Orthorhombic BaGa2Ge2 from first principles

The starting structure is a calculated one, made by putting other elements into a structure from the Materials Project or the Crystallography Open Database and relaxing it with the learned potential PET-OMat.

r2SCAN: meta-GGA DFT (our DFT code), gave the structure
PBEsol: plane-wave DFT (our DFT code), relaxed for itself
PET-MAD-S 1.6: machine-learned potential, relaxed for itself

Computing times, on virtual CPUs of a shared AMD EPYC server
Method | k-points | One run
r2SCAN (our DFT code) | 8×8×4 | 2.5 min on 1 CPU
r2SCAN (VASP) | 8×8×4 | not given
PBEsol (our DFT code) | 8×8×4 | 89 s on 1 CPU
r2SCAN+D3(BJ)+SOC (our DFT code) | 8×8×4 | 94 s on 4 CPUs
HSE06 (our DFT code) | 8×8×4 | 50 s on 12 CPUs
HSEsol (our DFT code) | 8×8×4 | 50 s on 12 CPUs
PET-MAD-S 1.6 | n/a | under 1 s on 1 CPU
One run is the wall time to compute the 10-atom cell from scratch, at fixed geometry with those k-points, plus any analysis of its bands, orbitals and charges, which differs between methods.

The density of states is a broadened average over interpolated bands, and can be 20% or more from the value at the Fermi level itself.

Property | r2SCAN | PBEsol | PET-MAD-S 1.6
Formation energy (eV/atom) | −0.470 | −0.438 | −0.487
Volume per atom (Å³) | 24.17 | 23.54 | 24.13
Bulk modulus (GPa) | n/a | 53 | 52
Density of states at E_F (states/eV per atom) | 0.12 | 0.17 | n/a
Shear modulus (GPa) | n/a | 31 | 31
Debye temperature from elasticity (K) | n/a | 261 | 264
Highest phonon at Γ (cm⁻¹) | n/a | 247 | 242

It has no band gap in r2SCAN, and the states at the Fermi level are mainly Ga p and Ge p. It has none in HSE06 or HSEsol either.

At 0 K, PBEsol finds no imaginary vibration at the zone centre.

The crystal is orthorhombic (Cmcm). Its primitive cell in extended XYZ format, in Å:
10
Lattice="2.1902 -5.4099 0 2.1902 5.4099 0 0 0 10.2008" pbc="T T T"
Ga 2.19 -1.22 0.337
Ga 2.19 1.22 9.863
Ga 2.19 1.22 5.438
Ga 2.19 -1.22 4.763
Ge 2.19 -3.251 6.374
Ge 2.19 3.251 3.827
Ge 2.19 3.251 1.273
Ge 2.19 -3.251 8.927
Ba 2.19 -4.461 2.55
Ba 2.19 4.461 7.651